Relaxed structures: AgSn2InTe4

The Ag and Sn atoms of AgSn2InTe4 were arranged in different patterns on the sites that they share. All patterns used one cell of 16 atoms with 6 of these sites, and the atoms and the lattice relaxed.

AgSn2InTe4 (P2/m), relaxed in PBEsol (VASP):
{"group": "P2/m", "cell": {"a": 7.414, "b": 4.355, "c": 7.459, "beta": 109.79}, "sites": [["Ag", "1a", 0, 0, 0], ["In", "1f", 0, 0.5, 0.5], ["Sn", "1e", 0.5, 0.5, 0], ["Sn", "1g", 0.5, 0, 0.5], ["Te", "2m", 0.2396, 0, 0.7544], ["Te", "2n", 0.2344, 0.5, 0.2386]]}

AgSn2InTe4 (Cmmm), relaxed in r2SCAN (VASP):
{"group": "Cmmm", "cell": {"a": 8.77, "b": 12.365, "c": 4.359}, "sites": [["Ag", "2d", 0, 0, 0.5], ["In", "2c", 0, 0.5, 0.5], ["Sn", "4e", 0.25, 0.25, 0], ["Te", "4g", 0.2492, 0, 0], ["Te", "4j", 0, 0.2451, 0.5]]}

AgSn2InTe4 (Cmmm), relaxed in PBEsol (VASP):
{"group": "Cmmm", "cell": {"a": 8.627, "b": 12.2, "c": 4.315}, "sites": [["Ag", "2c", 0, 0.5, 0.5], ["In", "2d", 0, 0, 0.5], ["Sn", "4e", 0.25, 0.25, 0], ["Te", "4g", 0.2425, 0.5, 0], ["Te", "4j", 0, 0.2571, 0.5]]}

AgSn2InTe4 (Imma), Imma order with 62% unlike pairs, unstable to distortion according to a learned potential, relaxed in PBEsol (VASP):
{"group": "Imma", "cell": {"a": 8.652, "b": 12.189, "c": 8.652}, "sites": [["Ag", "4a", 0, 0, 0], ["In", "4c", 0.25, 0.25, 0.25], ["Sn", "4b", 0, 0, 0.5], ["Sn", "4d", 0.25, 0.25, 0.75], ["Te", "4e", 0, 0.25, 0.0043], ["Te", "4e", 0, 0.25, 0.4977], ["Te", "8g", 0.25, 0.0022, 0.25]]}

AgSn2InTe4 (Imma), Imma order with 46% unlike pairs, relaxed in r2SCAN (VASP):
{"group": "Imma", "cell": {"a": 8.737, "b": 8.757, "c": 12.337}, "sites": [["Ag", "4a", 0, 0, 0], ["In", "4c", 0.25, 0.25, 0.25], ["Sn", "4b", 0, 0, 0.5], ["Sn", "4d", 0.25, 0.25, 0.75], ["Te", "8h", 0, 0.0034, 0.2446], ["Te", "8i", 0.2401, 0.25, 0.0023]]}

AgSn2InTe4 (Imma), Imma order with 46% unlike pairs, relaxed in PBEsol (VASP):
{"group": "Imma", "cell": {"a": 8.607, "b": 8.658, "c": 12.168}, "sites": [["Ag", "4a", 0, 0, 0], ["In", "4d", 0.25, 0.25, 0.75], ["Sn", "4b", 0, 0, 0.5], ["Sn", "4c", 0.25, 0.25, 0.25], ["Te", "8h", 0, 0.0029, 0.7573], ["Te", "8i", 0.2361, 0.25, 0.998]]}
